Monoclinic Ca2Pd2GaSn3 from first principles

This crystal was modelled from CaPdSn2 (Cmcm) by replacing 25% of the Sn by Ge in an ordered pattern, then replacing Ge by Ga.

We optimised the atoms and lattice with plane-wave r2SCAN in VASP, keeping the symmetry. For comparison we relaxed it with PBEsol (VASP) and the machine-learned potential PET-OMat-S.

Computing times, on virtual CPUs of a shared Intel Xeon server
Method | k-points | One run
r2SCAN (VASP) | 10×10×6 | 3 min on 16 CPUs
PBEsol (VASP) | 10×10×6 | 2.7 min on 6 CPUs
PET-OMat-S | n/a | under 1 s on 1 CPU
One run is the wall time to compute the 8-atom cell from scratch, at fixed geometry with those k-points, plus any analysis of its bands, orbitals and charges, which differs between methods.

The density of states is a broadened average over interpolated bands, and can be 20% or more from the value at the Fermi level itself.

Formation energy (eV/atom): r2SCAN gives −0.694, PBEsol gives −0.717, PET-OMat-S gives −0.673
Volume per atom (Å³): r2SCAN gives 22.11, PBEsol gives 21.51, PET-OMat-S gives 22.68
Bulk modulus (GPa): PET-OMat-S gives 56
Density of states at E_F (states/eV per atom): r2SCAN gives 0.34, PBEsol gives 0.37

It has no band gap in r2SCAN.

At 0 K, PET-OMat-S finds no imaginary vibration in a supercell of 64 atoms.

data_Ca2Pd2GaSn3
_symmetry_space_group_name_H-M 'Cm'
_symmetry_Int_Tables_number 8
_cell_length_a 10.921
_cell_length_b 4.479
_cell_length_c 7.233
_cell_angle_alpha 90
_cell_angle_beta 90.21
_cell_angle_gamma 90
loop_
_atom_site_label
_atom_site_fract_x
_atom_site_fract_y
_atom_site_fract_z
Ca1 0.0724 0 0.7528
Ca2 0.9258 0 0.233
Pd1 0.7992 0 0.7631
Pd2 0.2089 0 0.2454
Ga1 0.3528 0 0.9496
Sn1 0.634 0 0.0464
Sn2 0.6432 0 0.4548
Sn3 0.3636 0 0.5549